Relaxed structures: BaSrZrSnO6

In BaSrZrSnO6, every Sn atom was replaced by Ge, Nb, Hf or Pb. Each began in the structure of BaSrZrSnO6, and the atoms and the lattice relaxed within its symmetry.

BaSrZrGeO6 (F-43m), relaxed in PBEsol (GPAW):
{"group": "F-43m", "cell": {"a": 7.991}, "sites": [["Ba", "4c", 0.25, 0.25, 0.25], ["Ge", "4a", 0, 0, 0], ["O", "24f", 0, 0, 0.2404], ["Sr", "4d", 0.25, 0.25, 0.75], ["Zr", "4b", 0, 0, 0.5]]}

BaSrZrNbO6 (F-43m), relaxed in r2SCAN (VASP):
{"group": "F-43m", "cell": {"a": 8.247}, "sites": [["Ba", "4c", 0.25, 0.25, 0.25], ["Nb", "4a", 0, 0, 0], ["O", "24f", 0, 0, 0.2453], ["Sr", "4d", 0.25, 0.25, 0.75], ["Zr", "4b", 0, 0, 0.5]]}

BaSrZrPbO6 (F-43m), unstable to distortion according to a learned potential, relaxed in r2SCAN (VASP):
{"group": "F-43m", "cell": {"a": 8.434}, "sites": [["Ba", "4c", 0.25, 0.25, 0.25], ["O", "24f", 0, 0, 0.2542], ["Pb", "4a", 0, 0, 0], ["Sr", "4d", 0.25, 0.25, 0.75], ["Zr", "4b", 0, 0, 0.5]]}

BaSrZrPbO6 (F-43m), unstable to distortion according to a learned potential, relaxed in PBEsol (GPAW):
{"group": "F-43m", "cell": {"a": 8.389}, "sites": [["Ba", "4c", 0.25, 0.25, 0.25], ["O", "24f", 0, 0, 0.2546], ["Pb", "4a", 0, 0, 0], ["Sr", "4d", 0.25, 0.25, 0.75], ["Zr", "4b", 0, 0, 0.5]]}

BaSrZrGeO6 (F-43m), held on the lattice of BaSrZrSnO6, relaxed in r2SCAN (VASP):
{"group": "F-43m", "cell": {"a": 8.277}, "sites": [["Ba", "4c", 0.25, 0.25, 0.25], ["Ge", "4a", 0, 0, 0], ["O", "24f", 0, 0, 0.2399], ["Sr", "4d", 0.25, 0.25, 0.75], ["Zr", "4b", 0, 0, 0.5]]}

BaSrZrGeO6 (F-43m), held on the lattice of BaSrZrSnO6, relaxed in PBEsol (GPAW):
{"group": "F-43m", "cell": {"a": 8.238}, "sites": [["Ba", "4c", 0.25, 0.25, 0.25], ["Ge", "4a", 0, 0, 0], ["O", "24f", 0, 0, 0.241], ["Sr", "4d", 0.25, 0.25, 0.75], ["Zr", "4b", 0, 0, 0.5]]}
